Relaxed structures: HfWO5

In HfWO5, every Hf atom was replaced by Ti, Nb or Sn. Each began in the structure of HfWO5, and the atoms and the lattice relaxed within its symmetry.

TiWO5 (Pmn21), held on the lattice of HfWO5, relaxed in PBEsol (VASP):
{"group": "Pmn2_1", "cell": {"a": 3.835, "b": 3.903, "c": 13.21}, "sites": [["O", "2a", 0, 0.0065, 0.3265], ["O", "2a", 0, 0.4876, 0.8481], ["O", "2a", 0, 0.515, 0.1424], ["O", "2a", 0, 0.9886, 0.9887], ["O", "2a", 0, 0.9981, 0.6968], ["Ti", "2a", 0, 0.9493, 0.146], ["W", "2a", 0, 0.9455, 0.8515]]}
